Computed properties of W2Ru3Cu3 (Amm2)

This crystal was built from W2Ru3Ir3 (Amm2; itself made from WRu3 by substitution) by replacing Ir by Cu.

Method
The DFT code relaxed the cell in r2SCAN, with the DFT code's soft PAW datasets, plane waves to 500 eV, Gaussian smearing of 0.1 eV. A copy was also relaxed with the hybrid HSE06.

Computing times, on virtual CPUs of a shared AMD EPYC server
Method | k-points | One run
r2SCAN | 9×8×8 | 2.3 min on 1 CPU
r2SCAN+SOC | 9×8×8 | 2.7 min on 2 CPUs
HSE06 | 7×7×7 | 85 s on 6 CPUs
One run is the wall time to compute the 8-atom cell from scratch, at fixed geometry with those k-points, plus any analysis of its bands, orbitals and charges, which differs between methods.

The resistivity is only the part that phonons cause in a perfect, ordered crystal, by the Boltzmann equation with harmonic phonons and no thermal expansion. In tests, half of 74 compounds measured 1.1 to 2 times r2SCAN's value, or 1.2 to 2.1 times PBEsol's, in part from their defects. A quarter measured more, carbides often several times as much, and a few about a third less than was computed. Spin-orbit coupling is left out, and can matter with W: in tests with Ta, W, Re, Ir and Pt, leaving it out put the resistivity 4 to 36% low. The mean over directions is the inverse of the mean conductivity, and is near a polycrystal's value. HSE06 tends to make a metal's bands too wide and its moments too large, so a GGA is often nearer to measurement.

Properties
Formation energy (eV/atom): r2SCAN gives 0.150, HSE06 gives 0.187
Volume per atom (Å³): r2SCAN gives 13.36, HSE06 gives 13.30
Resistivity from phonons at 300 K (mean over directions), in μΩ cm: r2SCAN gives 39.9

It has no band gap in r2SCAN, and the states at the Fermi level are mainly Ru d and W d. It has none in HSE06 either.

Stability
At 0 K, r2SCAN finds no imaginary vibration in a supercell of 96 atoms. In r2SCAN it is unstable against its elements.

Structure
The crystal is orthorhombic (Amm2). Its primitive cell in POSCAR format:
W2Ru3Cu3
1.0
4.3246 0 0
0 2.744 4.5041
0 -2.744 4.5041
Ru W Cu
3 2 3
Direct
0.5 0.8256 0.8256
0 0.1638 0.6699
0 0.6699 0.1638
0 0.6564 0.6564
0.5 0.3454 0.3454
0.5 0.8598 0.3143
0.5 0.3143 0.8598
0 0.1648 0.1648